Computed properties of Hf2Ta3C5 (I4/mmm)

The starting structure is that of TaC (Fm-3m), with 2/5 of the Ta replaced by Hf in one ordered arrangement.

Structure relaxed by PBE in the program Quantum ESPRESSO. Relaxed separately: the machine-learned potential MACE-MPA-0.

Computing times, on virtual CPUs of a shared server
Method | k-points | One run
PBE (Quantum ESPRESSO) | 10×10×10 | 5 min on 8 CPUs
r2SCAN+rVV10 (VASP) | 10×10×10 | not given
MACE-MPA-0 | n/a | under 1 s on 1 CPU
One run is the wall time to compute the 10-atom cell from scratch, at fixed geometry with those k-points, plus any analysis of its bands, orbitals and charges, which differs between methods.

The density of states is a broadened average over interpolated bands, and can be 20% or more from the value at the Fermi level itself. The formation energy's elemental references include diamond-cubic C.

data_Hf2Ta3C5
_symmetry_space_group_name_H-M 'I4/mmm'
_symmetry_Int_Tables_number 139
_cell_length_a 3.213
_cell_length_b 3.213
_cell_length_c 22.684
_cell_angle_alpha 90
_cell_angle_beta 90
_cell_angle_gamma 90
loop_
_atom_site_label
_atom_site_fract_x
_atom_site_fract_y
_atom_site_fract_z
C1 0 0 0.5
C2 0 0 0.0979
C3 0 0 0.3025
Hf1 0 0 0.1992
Ta1 0 0 0.4008
Ta2 0 0 0

At 0 K, PBE in the program VASP finds no imaginary vibration at the zone centre.

Property | PBE | MACE-MPA-0
Formation energy (eV/atom) | −0.798 | −0.819
Volume per atom (Å³) | 11.71 | 11.64
Bulk modulus (GPa) | n/a | 339
Density of states at E_F (states/eV per atom) | 0.29 | n/a
Highest phonon at Γ (cm⁻¹) | n/a | 618

It has no band gap in PBE, and the states at the Fermi level are mainly Ta d and C p.